Orthorhombic Pt3MoSe6Te2 from first principles

This crystal was modelled from W3MoSe6Te2 (Pmm2; itself made from WSe2 by substitution) by replacing W by Pt.

The geometry is from r2SCAN+D3(BJ) (VASP, 450 eV cutoff) under symmetry constraints. Values from rev-vdW-DF2 (Quantum ESPRESSO) follow a separate relaxation.

Computing times, on virtual CPUs of a shared Intel Xeon server
Method | k-points | One run
r2SCAN+D3(BJ) (VASP) | 9×2×5 | not given
r2SCAN+D3(BJ) (GPAW) | 9×2×5 | 3.4 min on 8 CPUs
rev-vdW-DF2 (Quantum ESPRESSO) | 9×2×5 | not given
r2SCAN+rVV10 (VASP) | 9×2×5 | not given
HSEsol (VASP) | 5×1×3 | not given
One run is the wall time to compute the 12-atom cell from scratch, at fixed geometry with those k-points, plus any analysis of its bands, orbitals and charges, which differs between methods.

A machine-learned potential finds that this structure, once disturbed, distorts and gains at least 76 meV per atom. The density of states is a broadened average over interpolated bands, and can be 20% or more from the value at the Fermi level itself.

The crystal is orthorhombic (Pmm2). Its primitive cell in POSCAR format:
Pt3MoSe6Te2
1.0
0 0 3.5299
12.0532 0 0
0 6.1954 0
Se Mo Te Pt
6 1 2 3
Direct
0 0.6203 0.6716
0 0.3797 0.6716
0.5 0.6345 0.1955
0 0.1343 0.3004
0.5 0.3655 0.1955
0 0.8657 0.3004
0 0.5 0.3293
0.5 0.1361 0.8224
0.5 0.8639 0.8224
0.5 0.5 0.8858
0 0 0.624
0.5 0 0.1811

Property | Method and value
Formation energy (eV/atom) | r2SCAN+D3(BJ) gives −0.128, rev-vdW-DF2 gives −0.100
Volume per atom (Å³) | r2SCAN+D3(BJ) gives 21.97, rev-vdW-DF2 gives 21.94
Density of states within 0.4 eV of E_F (states/eV per atom) | r2SCAN+D3(BJ) gives 0.57, rev-vdW-DF2 gives 0.62

It has no band gap in r2SCAN+D3(BJ), and the states at the Fermi level are mainly Pt d, Se p and Mo d.